Relaxed structures: In4TeSe2S

In In4TeSe2S, every In atom was replaced by Al or Ga. Each began in the structure of In4TeSe2S, and the atoms and the lattice relaxed within its symmetry.

In4TeSe2S (Cm), unstable to distortion according to a learned potential, relaxed in PBE (VASP):
{"group": "Cm", "cell": {"a": 11.739, "b": 6.925, "c": 8.271, "beta": 134.6}, "sites": [["In", "4b", 0.0091, 0.2598, 0.0143], ["In", "4b", 0.4963, 0.2426, 0.4883], ["S", "2a", 0.1582, 0.5, 0.493], ["Se", "2a", 0.3194, 0, 0.4856], ["Se", "2a", 0.335, 0.5, 0.1538], ["Te", "2a", 0.1765, 0, 0.8624]]}

In4TeSe2S (Cm), unstable to distortion according to a learned potential, relaxed in revPBE (SIESTA):
{"group": "Cm", "cell": {"a": 11.944, "b": 7.028, "c": 8.378, "beta": 134.53}, "sites": [["In", "4b", 0.0098, 0.2549, 0.0162], ["In", "4b", 0.4963, 0.2426, 0.4883], ["S", "2a", 0.1527, 0.5, 0.4839], ["Se", "2a", 0.3242, 0, 0.4928], ["Se", "2a", 0.3312, 0.5, 0.1541], ["Te", "2a", 0.1797, 0, 0.8602]]}

Al4TeSe2S (Cm), unstable to distortion according to a learned potential, relaxed in revPBE (SIESTA):
{"group": "Cm", "cell": {"a": 11.314, "b": 6.233, "c": 8.05, "beta": 133.0}, "sites": [["Al", "4b", 0.0264, 0.2658, 0.0454], ["Al", "4b", 0.491, 0.2408, 0.4791], ["S", "2a", 0.1398, 0.5, 0.4704], ["Se", "2a", 0.3194, 0, 0.4787], ["Se", "2a", 0.3405, 0.5, 0.1658], ["Te", "2a", 0.1653, 0, 0.8361]]}

Ga4TeSe2S (Cm), unstable to distortion according to a learned potential, relaxed in revPBE (SIESTA):
{"group": "Cm", "cell": {"a": 11.312, "b": 6.479, "c": 7.992, "beta": 132.94}, "sites": [["Ga", "4b", 0.0244, 0.2665, 0.04], ["Ga", "4b", 0.4917, 0.2413, 0.4814], ["S", "2a", 0.1441, 0.5, 0.4763], ["Se", "2a", 0.3192, 0, 0.4815], ["Se", "2a", 0.3392, 0.5, 0.1602], ["Te", "2a", 0.1654, 0, 0.8392]]}
